Relaxed structures: HfMoN2

In HfMoN2, every Hf atom was replaced by V, Cr or Zr. Each began in the structure of HfMoN2, and the atoms and the lattice relaxed within its symmetry.

HfMoN2 (P4/mmm), unstable to distortion according to a learned potential, relaxed in PBEsol (VASP):
{"group": "P4/mmm", "cell": {"a": 3.103, "c": 4.41}, "sites": [["Hf", "1d", 0.5, 0.5, 0.5], ["Mo", "1a", 0, 0, 0], ["N", "1b", 0, 0, 0.5], ["N", "1c", 0.5, 0.5, 0]]}

HfMoN2 (P4/mmm), unstable to distortion according to a learned potential, relaxed in AM05 (SIESTA):
{"group": "P4/mmm", "cell": {"a": 3.108, "c": 4.416}, "sites": [["Hf", "1d", 0.5, 0.5, 0.5], ["Mo", "1a", 0, 0, 0], ["N", "1b", 0, 0, 0.5], ["N", "1c", 0.5, 0.5, 0]]}

VMoN2 (P4/mmm), spin-polarized, unstable to distortion according to a learned potential, relaxed in PBEsol (VASP):
{"group": "P4/mmm", "cell": {"a": 2.968, "c": 4.202}, "sites": [["Mo", "1a", 0, 0, 0], ["N", "1b", 0, 0, 0.5], ["N", "1c", 0.5, 0.5, 0], ["V", "1d", 0.5, 0.5, 0.5]]}

VMoN2 (P4/mmm), spin-polarized, unstable to distortion according to a learned potential, relaxed in AM05 (SIESTA):
{"group": "P4/mmm", "cell": {"a": 2.971, "c": 4.204}, "sites": [["Mo", "1a", 0, 0, 0], ["N", "1b", 0, 0, 0.5], ["N", "1c", 0.5, 0.5, 0], ["V", "1d", 0.5, 0.5, 0.5]]}

CrMoN2 (P4/mmm), spin-polarized, unstable to distortion according to a learned potential, relaxed in AM05 (SIESTA):
{"group": "P4/mmm", "cell": {"a": 2.983, "c": 4.18}, "sites": [["Cr", "1d", 0.5, 0.5, 0.5], ["Mo", "1a", 0, 0, 0], ["N", "1b", 0, 0, 0.5], ["N", "1c", 0.5, 0.5, 0]]}

ZrMoN2 (P4/mmm), unstable to distortion according to a learned potential, relaxed in AM05 (SIESTA):
{"group": "P4/mmm", "cell": {"a": 3.129, "c": 4.434}, "sites": [["Mo", "1a", 0, 0, 0], ["N", "1b", 0, 0, 0.5], ["N", "1c", 0.5, 0.5, 0], ["Zr", "1d", 0.5, 0.5, 0.5]]}

VMoN2 (P4/mmm), held on the lattice of HfMoN2, spin-polarized, relaxed in PBEsol (VASP):
{"group": "P4/mmm", "cell": {"a": 3.103, "c": 4.41}, "sites": [["Mo", "1a", 0, 0, 0], ["N", "1b", 0, 0, 0.5], ["N", "1c", 0.5, 0.5, 0], ["V", "1d", 0.5, 0.5, 0.5]]}

VMoN2 (P4/mmm), held on the lattice of HfMoN2, spin-polarized, relaxed in AM05 (SIESTA):
{"group": "P4/mmm", "cell": {"a": 3.108, "c": 4.415}, "sites": [["Mo", "1a", 0, 0, 0], ["N", "1b", 0, 0, 0.5], ["N", "1c", 0.5, 0.5, 0], ["V", "1d", 0.5, 0.5, 0.5]]}
